Trigonal Y6PO12 from first principles

This crystal was derived from Y6BiO12 (R-3) by replacing Bi by P.

Method
The DFT code relaxed the cell in r2SCAN, with the DFT code's soft PAW datasets, plane waves to 500 eV, Gaussian smearing of 0.1 eV. A copy was also relaxed with the hybrid HSE06 and PBEsol.

Computing times, on virtual CPUs of a shared AMD EPYC server
Method | k-points | One run
r2SCAN | 5×5×5 | 53 s on 1 CPU
PBEsol | 5×5×5 | 40 s on 1 CPU
HSE12s | 5×5×5 | 46 s on 6 CPUs
HSE06 | 5×5×5 | 51 s on 6 CPUs
One run is the wall time to compute the 19-atom cell from scratch, at fixed geometry with those k-points, plus any analysis of its bands, orbitals and charges, which differs between methods.

The formation energy's elemental references include orthorhombic P. HSE06 tends to make a metal's bands too wide and its moments too large, so a GGA is often nearer to measurement. The density of states is a broadened average over interpolated bands, and can be 20% or more from the value at the Fermi level itself.

Structure
The crystal is trigonal (R-3). Its primitive cell in fractional coordinates:
a, b, c = 6.334, 6.334, 6.334 Å; α, β, γ = 98.7°, 98.7°, 98.7°
O 0.4392 0.5962 0.1765
O 0.5608 0.4038 0.8235
O 0.1765 0.4392 0.5962
O 0.8235 0.5608 0.4038
O 0.5962 0.1765 0.4392
O 0.4038 0.8235 0.5608
O 0.935 0.0232 0.7272
O 0.065 0.9768 0.2728
O 0.7272 0.935 0.0232
O 0.2728 0.065 0.9768
O 0.0232 0.7272 0.935
O 0.9768 0.2728 0.065
Y 0.6979 0.8587 0.3936
Y 0.3021 0.1413 0.6064
Y 0.3936 0.6979 0.8587
Y 0.6064 0.3021 0.1413
Y 0.8587 0.3936 0.6979
Y 0.1413 0.6064 0.3021
P 0 0 0

Properties
Property | r2SCAN | HSE06 | PBEsol
Formation energy (eV/atom) | −3.407 | −3.230 | −3.236
Volume per atom (Å³) | 12.86 | 12.83 | 12.63
Bulk modulus (GPa) | n/a | n/a | 144
Density of states within 0.4 eV of E_F (states/eV per atom) | 0.58 | 0.34 | 0.59
Shear modulus (GPa) | n/a | n/a | 67

It has no band gap in r2SCAN, and the states at the Fermi level are mainly O p. It has none in HSE12s or HSE06 either.

Stability
At 0 K, r2SCAN finds no imaginary vibration at the zone centre.